Relaxed structures: SnGe

In SnGe at 4 GPa, every Sn atom was replaced by Si, In or Pt. Each began in the structure of SnGe, and the atoms and the lattice relaxed at 4 GPa within its symmetry.

SiGe (F-43m), at 4 GPa, relaxed in PBEsol (GPAW):
{"group": "F-43m", "cell": {"a": 5.476}, "sites": [["Ge", "4d", 0.25, 0.25, 0.75], ["Si", "4a", 0, 0, 0]]}

InGe (F-43m), at 4 GPa, relaxed in PBEsol (GPAW):
{"group": "F-43m", "cell": {"a": 5.957}, "sites": [["Ge", "4d", 0.25, 0.25, 0.75], ["In", "4a", 0, 0, 0]]}

PtGe (F-43m), at 4 GPa, relaxed in PBEsol (GPAW):
{"group": "F-43m", "cell": {"a": 5.493}, "sites": [["Ge", "4d", 0.25, 0.25, 0.75], ["Pt", "4a", 0, 0, 0]]}
